Tetragonal Ti4CoBi2 from first principles

The starting structure is Materials Project mp-567883.

Method
VASP relaxed the atoms and the lattice in PBE, with PBE PAW potentials (Ti_pv, Co, Bi), a 520 eV cutoff, Gaussian smearing of 0.1 eV and 6×6×6 k-points along the computed cell's own vectors. The spins are collinear and spin–orbit coupling is left out, so no moment has an orbital part. An atom's moment is the part within a sphere round it, so the atoms' moments needn't add up to the cell's.

Computing times, on virtual CPUs of a shared Intel Xeon server
Method | k-points | Work | Runs | Total CPU time
PBE (VASP) | 6×6×6 | 1 cell of 14 atoms, relaxed | 5 | 7 h
A total includes any relaxation, mostly from another method's geometry, and further runs for band edges, spin states, other properties or references, whose cells and meshes can differ.

The PBE formation energy is against the pure elements, each relaxed by the same method, and has no fitted corrections. In a test on known compounds, such values lay typically 0.05 eV per atom from measured enthalpies, and over 0.18 in one case of ten. It doesn't show whether the crystal is stable against other compounds.

Structure
The crystal is tetragonal, I4/mcm (No. 140), with a = 10.604 Å, c = 4.867 Å. These and the sites are of the conventional cell, and the computed one has 14 atoms.

Element | Site | Position | Spin moment in PBE (μB)
Ti | 16k | 0.0801, 0.1928, 0 | 0.00
Co | 4a | 0, 0, 1/4 | 0.00
Bi | 8h | 0.3605, 0.1395, 0 | 0.00

Results
Property | Method and value
Net spin moment of the 14-atom cell | PBE gives 0.00 μB
Formation energy | PBE gives −0.317 eV/atom
Volume | PBE gives 19.55 Å³ per atom

In PBE the state given has no atom with a moment of 0.1 μB or more, and no gap or one of under 0.1 eV. Its spins started with sizes of 2.5 μB on Co. The crystal was first relaxed from a start with parallel spins, and two other patterns of signs were then tried at that geometry. Both ended with much the same moments as the first. An order that wasn't tried may lie lower. The relaxation kept the symmetry of the atoms and their starting spins. Any distortions of under 0.02 Å were then averaged out.

Experiment
The measured lattice constant a is 10.506 Å (Richter et al., 1997; one of 2 reports), while PBE gives 10.604 Å. The measured lattice constant c is 4.882 Å (Richter et al., 1997; one of 2 reports), while PBE gives 4.868 Å.